Relaxed structures: MgZnO2

In MgZnO2, one Zn atom in 8 was replaced by Fe, Cu or Ga. All runs used one cell of 32 atoms, in which the atoms and the lattice relaxed.

MgZnO2 (P-4m2), relaxed in PBE (VASP):
{"group": "P-4m2", "cell": {"a": 3.284, "c": 4.551}, "sites": [["Mg", "1a", 0, 0, 0], ["O", "2g", 0, 0.5, 0.7551], ["Zn", "1c", 0.5, 0.5, 0.5]]}

Fe substituting for Zn in MgZnO2 (P-4m2), 1 in 8, spin-polarized, relaxed in PBE (VASP):
{"group": "I-42m", "cell": {"a": 9.328, "c": 9.041}, "sites": [["Fe", "2b", 0, 0, 0.5], ["Mg", "16j", 0.0001, 0.2499, 0.2518], ["O", "8i", 0.1239, 0.1239, 0.8705], ["O", "8i", 0.126, 0.126, 0.3772], ["O", "16j", 0.1241, 0.3742, 0.128], ["Zn", "2a", 0, 0, 0], ["Zn", "4c", 0, 0.5, 0], ["Zn", "8i", 0.2472, 0.2472, 0.001]]}

Cu substituting for Zn in MgZnO2 (P-4m2), 1 in 8, spin-polarized, relaxed in PBE (VASP):
{"group": "I-42m", "cell": {"a": 9.251, "c": 9.162}, "sites": [["Cu", "2b", 0, 0, 0.5], ["Mg", "16j", 0.0008, 0.2499, 0.7513], ["O", "8i", 0.1243, 0.1243, 0.3697], ["O", "8i", 0.126, 0.126, 0.8743], ["O", "16j", 0.1246, 0.3746, 0.6275], ["Zn", "2a", 0, 0, 0], ["Zn", "4c", 0, 0.5, 0], ["Zn", "8i", 0.2478, 0.2478, 0.5001]]}

Ga substituting for Zn in MgZnO2 (P-4m2), 1 in 8, relaxed in PBE (VASP):
{"group": "I-42m", "cell": {"a": 9.306, "c": 9.141}, "sites": [["Ga", "2b", 0, 0, 0.5], ["Mg", "16j", 0.0011, 0.2508, 0.7509], ["O", "8i", 0.1181, 0.1181, 0.3777], ["O", "8i", 0.1256, 0.1256, 0.872], ["O", "16j", 0.1254, 0.3746, 0.1283], ["Zn", "2a", 0, 0, 0], ["Zn", "4c", 0, 0.5, 0], ["Zn", "8i", 0.2482, 0.2482, 0.002]]}
